Relaxed structures: PtNi7Si8

Hydrostatic pressure was applied to PtNi7Si8. The atoms and the lattice relaxed at each pressure.

PtNi7Si8 (Cm), relaxed in rev-vdW-DF2 (CP2K):
{"group": "Cm", "cell": {"a": 11.338, "b": 6.75, "c": 5.251, "beta": 90.1}, "sites": [["Ni", "2a", 0.0322, 0, 0.9921], ["Ni", "2a", 0.4668, 0, 0.4956], ["Ni", "2a", 0.4706, 0.5, 0.4949], ["Ni", "4b", 0.2212, 0.2507, 0.0053], ["Ni", "4b", 0.2804, 0.2497, 0.5085], ["Pt", "2a", 0.0294, 0.5, 0.9972], ["Si", "2a", 0.1694, 0, 0.3111], ["Si", "2a", 0.1705, 0.5, 0.3331], ["Si", "2a", 0.3254, 0, 0.8112], ["Si", "2a", 0.3356, 0.5, 0.8185], ["Si", "4b", 0.0862, 0.245, 0.6731], ["Si", "4b", 0.4123, 0.2618, 0.1863]]}

PtNi7Si8 (Cm), at 2.5 GPa, relaxed in PBE (VASP):
{"group": "Cm", "cell": {"a": 11.332, "b": 6.711, "c": 5.244, "beta": 90.13}, "sites": [["Ni", "2a", 0.0327, 0, 0.9905], ["Ni", "2a", 0.4665, 0, 0.4945], ["Ni", "2a", 0.4702, 0.5, 0.4935], ["Ni", "4b", 0.2206, 0.2509, 0.0068], ["Ni", "4b", 0.2811, 0.25, 0.5097], ["Pt", "2a", 0.0295, 0.5, 0.996], ["Si", "2a", 0.1689, 0, 0.3139], ["Si", "2a", 0.1695, 0.5, 0.334], ["Si", "2a", 0.3259, 0, 0.8137], ["Si", "2a", 0.3363, 0.5, 0.8205], ["Si", "4b", 0.0868, 0.2452, 0.6712], ["Si", "4b", 0.4118, 0.2617, 0.1839]]}

PtNi7Si8 (Cm), at 2.5 GPa, relaxed in rev-vdW-DF2 (CP2K):
{"group": "Cm", "cell": {"a": 11.275, "b": 6.719, "c": 5.23, "beta": 90.11}, "sites": [["Ni", "2a", 0.0325, 0, 0.9912], ["Ni", "2a", 0.4666, 0, 0.4951], ["Ni", "2a", 0.4703, 0.5, 0.4944], ["Ni", "4b", 0.2208, 0.2507, 0.0058], ["Ni", "4b", 0.2808, 0.2497, 0.5094], ["Pt", "2a", 0.0296, 0.5, 0.9967], ["Si", "2a", 0.1696, 0, 0.3117], ["Si", "2a", 0.1707, 0.5, 0.3337], ["Si", "2a", 0.3252, 0, 0.812], ["Si", "2a", 0.3355, 0.5, 0.819], ["Si", "4b", 0.0861, 0.2449, 0.6722], ["Si", "4b", 0.4123, 0.262, 0.1857]]}

PtNi7Si8 (Cm), at 5 GPa, relaxed in PBE (VASP):
{"group": "Cm", "cell": {"a": 11.273, "b": 6.681, "c": 5.223, "beta": 90.13}, "sites": [["Ni", "2a", 0.0331, 0, 0.99], ["Ni", "2a", 0.4663, 0, 0.4939], ["Ni", "2a", 0.4699, 0.5, 0.4931], ["Ni", "4b", 0.2203, 0.2509, 0.0073], ["Ni", "4b", 0.2814, 0.25, 0.5104], ["Pt", "2a", 0.0297, 0.5, 0.9955], ["Si", "2a", 0.169, 0, 0.3145], ["Si", "2a", 0.1698, 0.5, 0.3345], ["Si", "2a", 0.3257, 0, 0.8144], ["Si", "2a", 0.3361, 0.5, 0.821], ["Si", "4b", 0.0867, 0.245, 0.6705], ["Si", "4b", 0.4118, 0.2619, 0.1835]]}

PtNi7Si8 (Cm), at 5 GPa, relaxed in rev-vdW-DF2 (CP2K):
{"group": "Cm", "cell": {"a": 11.217, "b": 6.69, "c": 5.209, "beta": 90.11}, "sites": [["Ni", "2a", 0.0328, 0, 0.9903], ["Ni", "2a", 0.4664, 0, 0.4947], ["Ni", "2a", 0.4699, 0.5, 0.4939], ["Ni", "4b", 0.2205, 0.2509, 0.0063], ["Ni", "4b", 0.2811, 0.2495, 0.5102], ["Pt", "2a", 0.0298, 0.5, 0.9962], ["Si", "2a", 0.1697, 0, 0.3121], ["Si", "2a", 0.171, 0.5, 0.3345], ["Si", "2a", 0.325, 0, 0.813], ["Si", "2a", 0.3354, 0.5, 0.8194], ["Si", "4b", 0.086, 0.2447, 0.6713], ["Si", "4b", 0.4123, 0.2622, 0.1852]]}

PtNi7Si8 (Cm), at 7.5 GPa, relaxed in PBE (VASP):
{"group": "Cm", "cell": {"a": 11.219, "b": 6.654, "c": 5.203, "beta": 90.14}, "sites": [["Ni", "2a", 0.0334, 0, 0.9894], ["Ni", "2a", 0.4661, 0, 0.4934], ["Ni", "2a", 0.4696, 0.5, 0.4927], ["Ni", "4b", 0.2201, 0.251, 0.0078], ["Ni", "4b", 0.2818, 0.2498, 0.5109], ["Pt", "2a", 0.0298, 0.5, 0.9951], ["Si", "2a", 0.1692, 0, 0.3149], ["Si", "2a", 0.17, 0.5, 0.3351], ["Si", "2a", 0.3254, 0, 0.8151], ["Si", "2a", 0.336, 0.5, 0.8213], ["Si", "4b", 0.0866, 0.2449, 0.6698], ["Si", "4b", 0.4118, 0.2621, 0.183]]}

PtNi7Si8 (Cm), at 7.5 GPa, relaxed in rev-vdW-DF2 (CP2K):
{"group": "Cm", "cell": {"a": 11.16, "b": 6.666, "c": 5.189, "beta": 90.12}, "sites": [["Ni", "2a", 0.0332, 0, 0.9896], ["Ni", "2a", 0.4662, 0, 0.4941], ["Ni", "2a", 0.4696, 0.5, 0.4934], ["Ni", "4b", 0.2203, 0.2508, 0.0069], ["Ni", "4b", 0.2815, 0.2496, 0.5108], ["Pt", "2a", 0.03, 0.5, 0.9957], ["Si", "2a", 0.1699, 0, 0.3128], ["Si", "2a", 0.1712, 0.5, 0.335], ["Si", "2a", 0.3248, 0, 0.8136], ["Si", "2a", 0.3352, 0.5, 0.8201], ["Si", "4b", 0.0859, 0.2446, 0.6705], ["Si", "4b", 0.4124, 0.2623, 0.1847]]}
